Relaxed structures: SrSe

A uniaxial stress strained SrSe along [001]. Positive strain is tensile. The atoms and the rest of the lattice relaxed, so that the only stress is the imposed one.

SrSe (Fm-3m), relaxed in optB86b-vdW (VASP):
{"group": "Fm-3m", "cell": {"a": 6.24}, "sites": [["Se", "4b", 0, 0, 0.5], ["Sr", "4a", 0, 0, 0]]}

SrSe (Fm-3m), -0.75% uniaxial strain along [001], relaxed in PBEsol (Quantum ESPRESSO):
{"group": "I4/mmm", "cell": {"a": 4.385, "c": 6.149}, "sites": [["Se", "2b", 0, 0, 0.5], ["Sr", "2a", 0, 0, 0]]}

SrSe (Fm-3m), -0.75% uniaxial strain along [001], relaxed in optB86b-vdW (VASP):
{"group": "I4/mmm", "cell": {"a": 4.416, "c": 6.193}, "sites": [["Se", "2b", 0, 0, 0.5], ["Sr", "2a", 0, 0, 0]]}

SrSe (Fm-3m), -0.75% uniaxial strain along [001], relaxed in MS2 (GPAW):
{"group": "I4/mmm", "cell": {"a": 4.434, "c": 6.219}, "sites": [["Se", "2b", 0, 0, 0.5], ["Sr", "2a", 0, 0, 0]]}

SrSe (Fm-3m), -0.75% uniaxial strain along [001], relaxed in PBE (SIESTA):
{"group": "I4/mmm", "cell": {"a": 4.469, "c": 6.267}, "sites": [["Se", "2b", 0, 0, 0.5], ["Sr", "2a", 0, 0, 0]]}

SrSe (Fm-3m), +0.75% uniaxial strain along [001], relaxed in PBEsol (Quantum ESPRESSO):
{"group": "I4/mmm", "cell": {"a": 4.377, "c": 6.242}, "sites": [["Se", "2b", 0, 0, 0.5], ["Sr", "2a", 0, 0, 0]]}

SrSe (Fm-3m), +0.75% uniaxial strain along [001], relaxed in optB86b-vdW (VASP):
{"group": "I4/mmm", "cell": {"a": 4.408, "c": 6.287}, "sites": [["Se", "2b", 0, 0, 0.5], ["Sr", "2a", 0, 0, 0]]}

SrSe (Fm-3m), +0.75% uniaxial strain along [001], relaxed in MS2 (GPAW):
{"group": "I4/mmm", "cell": {"a": 4.426, "c": 6.313}, "sites": [["Se", "2b", 0, 0, 0.5], ["Sr", "2a", 0, 0, 0]]}

SrSe (Fm-3m), +0.75% uniaxial strain along [001], relaxed in PBE (SIESTA):
{"group": "I4/mmm", "cell": {"a": 4.46, "c": 6.361}, "sites": [["Se", "2b", 0, 0, 0.5], ["Sr", "2a", 0, 0, 0]]}

SrSe (Fm-3m), +1.5% uniaxial strain along [001], relaxed in PBEsol (Quantum ESPRESSO):
{"group": "I4/mmm", "cell": {"a": 4.373, "c": 6.288}, "sites": [["Se", "2b", 0, 0, 0.5], ["Sr", "2a", 0, 0, 0]]}

SrSe (Fm-3m), +1.5% uniaxial strain along [001], relaxed in optB86b-vdW (VASP):
{"group": "I4/mmm", "cell": {"a": 4.405, "c": 6.333}, "sites": [["Se", "2b", 0, 0, 0.5], ["Sr", "2a", 0, 0, 0]]}

SrSe (Fm-3m), +1.5% uniaxial strain along [001], relaxed in MS2 (GPAW):
{"group": "I4/mmm", "cell": {"a": 4.422, "c": 6.36}, "sites": [["Se", "2b", 0, 0, 0.5], ["Sr", "2a", 0, 0, 0]]}

SrSe (Fm-3m), +1.5% uniaxial strain along [001], relaxed in PBE (SIESTA):
{"group": "I4/mmm", "cell": {"a": 4.456, "c": 6.409}, "sites": [["Se", "2b", 0, 0, 0.5], ["Sr", "2a", 0, 0, 0]]}

SrSe (Fm-3m), +1.5% uniaxial strain along [001], other dimensions held, relaxed in PBEsol (Quantum ESPRESSO):
{"group": "I4/mmm", "cell": {"a": 4.381, "c": 6.288}, "sites": [["Se", "2b", 0, 0, 0.5], ["Sr", "2a", 0, 0, 0]]}

SrSe (Fm-3m), +1.5% uniaxial strain along [001], other dimensions held, relaxed in optB86b-vdW (VASP):
{"group": "I4/mmm", "cell": {"a": 4.412, "c": 6.333}, "sites": [["Se", "2b", 0, 0, 0.5], ["Sr", "2a", 0, 0, 0]]}

SrSe (Fm-3m), +1.5% uniaxial strain along [001], other dimensions held, relaxed in MS2 (GPAW):
{"group": "I4/mmm", "cell": {"a": 4.43, "c": 6.36}, "sites": [["Se", "2b", 0, 0, 0.5], ["Sr", "2a", 0, 0, 0]]}

SrSe (Fm-3m), +1.5% uniaxial strain along [001], other dimensions held, relaxed in PBE (SIESTA):
{"group": "I4/mmm", "cell": {"a": 4.465, "c": 6.409}, "sites": [["Se", "2b", 0, 0, 0.5], ["Sr", "2a", 0, 0, 0]]}
